Relaxed structures: Ca3AsCl3

In Ca3AsCl3, one Cl atom in 12 was replaced by O, S or Se. All runs used one cell of 28 atoms, in which the atoms and the lattice relaxed.

Ca3AsCl3 (Pm-3m), relaxed in r2SCAN (VASP):
{"group": "Pm-3m", "cell": {"a": 5.751}, "sites": [["As", "1a", 0, 0, 0], ["Ca", "3d", 0, 0, 0.5], ["Cl", "3c", 0, 0.5, 0.5]]}

Ca3AsCl3 (Pm-3m), relaxed in LDA (CP2K):
{"group": "Pm-3m", "cell": {"a": 5.628}, "sites": [["As", "1a", 0, 0, 0], ["Ca", "3d", 0, 0, 0.5], ["Cl", "3c", 0, 0.5, 0.5]]}

O substituting for Cl in Ca3AsCl3 (Pm-3m), 1 in 12, spin-polarized, relaxed in r2SCAN (VASP):
{"group": "I4/mmm", "cell": {"a": 11.367, "c": 11.536}, "sites": [["As", "8h", 0.2486, 0.2486, 0], ["Ca", "8f", 0.25, 0.25, 0.25], ["Ca", "8i", 0, 0.2075, 0], ["Ca", "8j", 0, 0.2574, 0.5], ["Cl", "2b", 0, 0, 0.5], ["Cl", "4c", 0, 0.5, 0], ["Cl", "16n", 0, 0.2456, 0.2507], ["O", "2a", 0, 0, 0]]}

O substituting for Cl in Ca3AsCl3 (Pm-3m), 1 in 12, spin-polarized, relaxed in PBEsol (VASP):
{"group": "I4/mmm", "cell": {"a": 11.246, "c": 11.423}, "sites": [["As", "8h", 0.2487, 0.2487, 0], ["Ca", "8f", 0.25, 0.25, 0.25], ["Ca", "8i", 0, 0.2078, 0], ["Ca", "8j", 0, 0.2573, 0.5], ["Cl", "2b", 0, 0, 0.5], ["Cl", "4c", 0, 0.5, 0], ["Cl", "16n", 0, 0.2454, 0.2508], ["O", "2a", 0, 0, 0]]}

O substituting for Cl in Ca3AsCl3 (Pm-3m), 1 in 12, spin-polarized, relaxed in LDA (CP2K) (doubtful):
{"group": "I4/mmm", "cell": {"a": 11.117, "c": 11.298}, "sites": [["As", "8h", 0.2488, 0.2488, 0], ["Ca", "8f", 0.25, 0.25, 0.25], ["Ca", "8i", 0, 0.2091, 0], ["Ca", "8j", 0, 0.2569, 0.5], ["Cl", "2b", 0, 0, 0.5], ["Cl", "4c", 0, 0.5, 0], ["Cl", "16n", 0, 0.2445, 0.2508], ["O", "2a", 0, 0, 0]]}

S substituting for Cl in Ca3AsCl3 (Pm-3m), 1 in 12, relaxed in r2SCAN (VASP):
{"group": "I4/mmm", "cell": {"a": 11.475, "c": 11.557}, "sites": [["As", "8h", 0.249, 0.249, 0.5], ["Ca", "8f", 0.25, 0.25, 0.25], ["Ca", "8i", 0, 0.2389, 0], ["Ca", "8j", 0, 0.2527, 0.5], ["Cl", "2b", 0, 0, 0.5], ["Cl", "4c", 0, 0.5, 0], ["Cl", "16n", 0, 0.2539, 0.2524], ["S", "2a", 0, 0, 0]]}

S substituting for Cl in Ca3AsCl3 (Pm-3m), 1 in 12, relaxed in PBEsol (VASP):
{"group": "I4/mmm", "cell": {"a": 11.351, "c": 11.438}, "sites": [["As", "8h", 0.2491, 0.2491, 0.5], ["Ca", "8f", 0.25, 0.25, 0.25], ["Ca", "8i", 0, 0.2393, 0], ["Ca", "8j", 0, 0.2526, 0.5], ["Cl", "2b", 0, 0, 0.5], ["Cl", "4c", 0, 0.5, 0], ["Cl", "16n", 0, 0.2538, 0.2525], ["S", "2a", 0, 0, 0]]}

S substituting for Cl in Ca3AsCl3 (Pm-3m), 1 in 12, relaxed in LDA (CP2K):
{"group": "I4/mmm", "cell": {"a": 11.228, "c": 11.303}, "sites": [["As", "8h", 0.2491, 0.2491, 0.5], ["Ca", "8f", 0.25, 0.25, 0.25], ["Ca", "8i", 0, 0.2402, 0], ["Ca", "8j", 0, 0.2525, 0.5], ["Cl", "2b", 0, 0, 0.5], ["Cl", "4c", 0, 0.5, 0], ["Cl", "16n", 0, 0.2556, 0.2524], ["S", "2a", 0, 0, 0]]}

Se substituting for Cl in Ca3AsCl3 (Pm-3m), 1 in 12, relaxed in r2SCAN (VASP):
{"group": "I4/mmm", "cell": {"a": 11.515, "c": 11.552}, "sites": [["As", "8h", 0.2487, 0.2487, 0.5], ["Ca", "8f", 0.25, 0.25, 0.25], ["Ca", "8i", 0, 0.2463, 0], ["Ca", "8j", 0, 0.2514, 0.5], ["Cl", "2b", 0, 0, 0.5], ["Cl", "4c", 0, 0.5, 0], ["Cl", "16n", 0, 0.256, 0.2528], ["Se", "2a", 0, 0, 0]]}

Se substituting for Cl in Ca3AsCl3 (Pm-3m), 1 in 12, relaxed in PBEsol (VASP):
{"group": "I4/mmm", "cell": {"a": 11.392, "c": 11.433}, "sites": [["As", "8h", 0.2489, 0.2489, 0.5], ["Ca", "8f", 0.25, 0.25, 0.25], ["Ca", "8i", 0, 0.2469, 0], ["Ca", "8j", 0, 0.2513, 0.5], ["Cl", "2b", 0, 0, 0.5], ["Cl", "4c", 0, 0.5, 0], ["Cl", "16n", 0, 0.2564, 0.2528], ["Se", "2a", 0, 0, 0]]}

Se substituting for Cl in Ca3AsCl3 (Pm-3m), 1 in 12, relaxed in LDA (CP2K):
{"group": "I4/mmm", "cell": {"a": 11.261, "c": 11.299}, "sites": [["As", "8h", 0.2489, 0.2489, 0.5], ["Ca", "8f", 0.25, 0.25, 0.25], ["Ca", "8i", 0, 0.2472, 0], ["Ca", "8j", 0, 0.2514, 0.5], ["Cl", "2b", 0, 0, 0.5], ["Cl", "4c", 0, 0.5, 0], ["Cl", "16n", 0, 0.2575, 0.2526], ["Se", "2a", 0, 0, 0]]}
